Crystal record: Sr3Cu2Fe2O5Se2 (I4/mmm)

The starting structure is Materials Project mp-557020.

How was it computed?
The geometry is from PBEsol (Quantum ESPRESSO, 45 Ry cutoff) under symmetry constraints. Single-point runs followed with r2SCAN (VASP). Values from the machine-learned potential CHGNet 0.3.0 follow a separate relaxation.

Computing times, on virtual CPUs of a shared Intel Xeon server
Method | k-points | One run
PBEsol (Quantum ESPRESSO) | 8×8×8 | 6.1 min on 16 CPUs
r2SCAN (VASP) | 8×8×8 | not given
HSE06 (VASP) | 4×4×4 | not given
CHGNet 0.3.0 | n/a | under 1 s on 1 CPU
One run is the wall time to compute the 14-atom cell from scratch, at fixed geometry with those k-points, plus any analysis of its bands, orbitals and charges, which differs between methods.

The spins were started parallel, and another order may lie lower.

Where are the atoms?
data_Sr3Cu2Fe2O5Se2
_symmetry_space_group_name_H-M 'I4/mmm'
_symmetry_Int_Tables_number 139
_cell_length_a 3.887
_cell_length_b 3.887
_cell_length_c 26.686
_cell_angle_alpha 90
_cell_angle_beta 90
_cell_angle_gamma 90
loop_
_atom_site_label
_atom_site_fract_x
_atom_site_fract_y
_atom_site_fract_z
O1 0 0 0.5
O2 0 0.5 0.0773
Fe1 0 0 0.4293
Cu1 0 0.5 0.25
Se1 0 0 0.3071
Sr1 0 0 0
Sr2 0 0 0.1362

What is known of its stability?
At 0 K, CHGNet 0.3.0 finds no imaginary vibration in a supercell of 56 atoms.

What does the calculation predict?
Property | Method and value
Formation energy (eV/atom) | PBEsol gives −1.685
Spin moment per atom (μB) | PBEsol gives 0.55, r2SCAN gives 0.66
Volume per atom (Å³) | PBEsol gives 14.40, CHGNet 0.3.0 gives 15.86
Bulk modulus (GPa) | CHGNet 0.3.0 gives 64

It has no band gap in PBEsol. PBEsol+DMFT in the program w2dynamics has no result, as its moments came out too far above those with which the cell was relaxed.

What has been measured?
The measured ordered moment of Fe is 3.6 μB at 2 K (quoted by Sheath et al., 2020; it includes the orbital moment), while PBEsol gives 2.96 μB.